Relaxed structures: InSb

One point defect at a time was put into InSb: In vacancy; Sb-on-In antisite. The perfect cell has 32 atoms. Its lattice was held, and the atoms relaxed.

A neutral In vacancy in InSb (I-4m2), 32-atom cell, relaxed in PBEsol (VASP):
{"group": "I-4m2", "cell": {"a": 11.615, "c": 12.683}, "sites": [["In", "2a", 0, 0, 0], ["In", "2b", 0, 0, 0.5], ["In", "2c", 0, 0.5, 0.25], ["In", "4e", 0, 0, 0.2532], ["In", "4f", 0, 0.5, 0.5201], ["In", "16j", 0.2488, 0.2493, 0.3746], ["Sb", "8i", 0, 0.2498, 0.6903], ["Sb", "8i", 0, 0.2508, 0.186], ["Sb", "8i", 0, 0.2513, 0.9334], ["Sb", "8i", 0, 0.2532, 0.437]]}

A neutral Sb-on-In antisite in InSb (I-4m2), 32-atom cell, relaxed in PBEsol (VASP):
{"group": "I-4m2", "cell": {"a": 11.615, "c": 12.683}, "sites": [["In", "2a", 0, 0, 0], ["In", "2b", 0, 0, 0.5], ["In", "2c", 0, 0.5, 0.25], ["In", "4e", 0, 0, 0.2483], ["In", "4f", 0, 0.5, 0.5029], ["In", "16j", 0.2495, 0.25, 0.1249], ["Sb", "2d", 0, 0.5, 0.75], ["Sb", "8i", 0, 0.2464, 0.6878], ["Sb", "8i", 0, 0.249, 0.9392], ["Sb", "8i", 0, 0.2508, 0.1874], ["Sb", "8i", 0, 0.2517, 0.4382]]}
